Relaxed structures: SrFe2As2

The amount of Sn in SrFe2As2 was varied, by putting it in place of one As atom in cells of 25 and 10 atoms. In each cell the atoms and the lattice relaxed.

SrFe2As2 (I4/mmm), relaxed in MS2 (VASP) (doubtful):
{"group": "I4/mmm", "cell": {"a": 3.948, "c": 11.208}, "sites": [["As", "4e", 0, 0, 0.3524], ["Fe", "4d", 0, 0.5, 0.25], ["Sr", "2a", 0, 0, 0]]}

Sn substituting for As in SrFe2As2 (I4/mmm), 10% Sn, relaxed in PBE (VASP) (doubtful):
{"group": "I4", "cell": {"a": 9.017, "c": 11.364}, "sites": [["As", "2a", 0, 0, 0.0414], ["As", "8c", 0.0976, 0.2974, 0.2514], ["As", "8c", 0.1005, 0.2996, 0.5489], ["Fe", "4b", 0, 0.5, 0.1504], ["Fe", "8c", 0.0994, 0.8024, 0.1465], ["Fe", "8c", 0.1035, 0.7921, 0.6479], ["Sn", "2a", 0, 0, 0.7687], ["Sr", "2a", 0, 0, 0.402], ["Sr", "8c", 0.1034, 0.3089, 0.9021]]}

Sn substituting for As in SrFe2As2 (I4/mmm), 10% Sn, relaxed in MS2 (VASP) (doubtful):
{"group": "I4", "cell": {"a": 8.978, "c": 10.911}, "sites": [["As", "2a", 0, 0, 0.0412], ["As", "8c", 0.0984, 0.2981, 0.2516], ["As", "8c", 0.1011, 0.3, 0.5492], ["Fe", "4b", 0, 0.5, 0.1504], ["Fe", "8c", 0.0992, 0.8023, 0.1476], ["Fe", "8c", 0.1032, 0.7923, 0.6469], ["Sn", "2a", 0, 0, 0.7682], ["Sr", "2a", 0, 0, 0.4022], ["Sr", "8c", 0.1026, 0.3083, 0.9016]]}
